Relaxed structures: Nb2W2SSe7

The amount of Sb in Nb2W2SSe7 was varied, by putting it in place of one Se atom (site 7 of 7) in cells of 24 and 12 atoms. In each cell the atoms and the lattice relaxed.

Nb2W2SSe7 (Pm), relaxed in r2SCAN+D3(BJ) (VASP):
{"group": "Pm", "cell": {"a": 5.82, "b": 3.358, "c": 12.865, "beta": 90.13}, "sites": [["Nb", "1a", 0.658, 0, 0.7489], ["Nb", "1b", 0.1752, 0.5, 0.7491], ["S", "1b", 0.1675, 0.5, 0.3684], ["Se", "1a", 0.3306, 0, 0.6153], ["Se", "1a", 0.3325, 0, 0.8828], ["Se", "1a", 0.6658, 0, 0.1265], ["Se", "1a", 0.6675, 0, 0.3808], ["Se", "1b", 0.1667, 0.5, 0.1234], ["Se", "1b", 0.834, 0.5, 0.6197], ["Se", "1b", 0.8349, 0.5, 0.8786], ["W", "1a", 0.3295, 0, 0.2532], ["W", "1b", 0.8378, 0.5, 0.2533]]}

Sb substituting for Se (site 7 of 7) in Nb2W2SSe7 (Pm), 7.14% Sb, relaxed in r2SCAN+D3(BJ) (VASP):
24
Lattice="5.7514 3.3231 -0.0073 -5.7514 3.3231 0.0073 -0.0158 -3.3231 13.2337" pbc="T T T"
Se -0.968 1.662 1.715
Se -0.977 4.985 1.723
Se -3.834 3.33 1.768
Se 1.918 3.316 1.761
W 0.928 1.662 3.409
W -1.897 3.32 3.41
W 3.855 3.326 3.403
W 0.932 4.985 3.398
S -0.962 1.662 4.905
S 4.792 1.662 4.893
Se 1.916 -0.003 5.056
Se 1.916 3.326 5.056
Se 0.941 1.662 8.037
Se -1.938 0.014 8.127
Se -4.794 1.662 8.131
Se -1.938 3.309 8.127
Nb -3.881 -0.055 9.78
Nb 1.871 0.055 9.773
Nb -0.91 1.662 9.78
Nb -0.97 -1.662 9.857
Se 0.943 -1.662 11.562
Se -1.924 -0.005 11.566
Se 3.828 0.005 11.558
Sb 0.963 1.662 12.008

Sb substituting for Se (site 7 of 7) in Nb2W2SSe7 (Pm), 7.14% Sb, relaxed in PBE+D3(BJ) (VASP):
24
Lattice="5.6944 3.2901 -0.0058 -5.6944 3.2901 0.0058 -0.0124 -3.2901 12.979" pbc="T T T"
Se -0.957 1.645 1.617
Se -0.968 4.935 1.628
Se -3.794 3.299 1.669
Se 1.901 3.281 1.664
W 0.919 1.645 3.34
W -1.878 3.286 3.341
W 3.817 3.295 3.336
W 0.925 4.935 3.327
S 4.746 1.645 4.843
S -0.953 1.645 4.856
Se 1.896 -0.004 5.01
Se 1.896 3.294 5.01
Se 0.934 1.645 7.844
Se -1.91 0.008 7.907
Se -4.751 1.645 7.915
Se -1.91 3.282 7.907
Nb -3.823 -0.033 9.595
Nb 1.871 0.033 9.589
Nb -0.924 1.645 9.596
Nb -0.961 -1.645 9.678
Se 0.933 -1.645 11.409
Se -1.902 -0.008 11.415
Se 3.792 0.008 11.409
Sb 0.954 1.645 11.842

Sb substituting for Se (site 7 of 7) in Nb2W2SSe7 (Pm), 14.3% Sb, relaxed in r2SCAN+D3(BJ) (VASP):
12
Lattice="0 3.2939 0 5.7644 0 -0.0082 0.019 0 -13.4712" pbc="T T T"
Se 4.815 1.647 -11.661
Se 1.953 0 -11.614
W 3.887 0 -9.964
W 0.957 1.647 -9.968
S 4.831 1.647 -8.47
Se 1.947 0 -8.311
Se 3.834 0 -5.26
Se 0.971 1.647 -5.293
Nb 1.906 0 -3.601
Nb 4.857 1.647 -3.576
Se 3.843 0 -1.814
Sb 0.9 1.647 -1.345

Sb substituting for Se (site 7 of 7) in Nb2W2SSe7 (Pm), 14.3% Sb, relaxed in PBE+D3(BJ) (VASP):
12
Lattice="0 3.2702 0 5.6642 0 -0.0005 0.001 0 -13.2367" pbc="T T T"
Se 1.914 0 -11.486
Se 4.722 1.635 -11.529
W 3.813 0 -9.801
W 0.935 1.635 -9.812
S 4.736 1.635 -8.285
Se 1.901 0 -8.124
Se 0.934 1.635 -5.252
Se 3.764 0 -5.216
Nb 1.853 0 -3.53
Nb 4.74 1.635 -3.479
Se 3.773 0 -1.668
Sb 0.909 1.635 -1.243
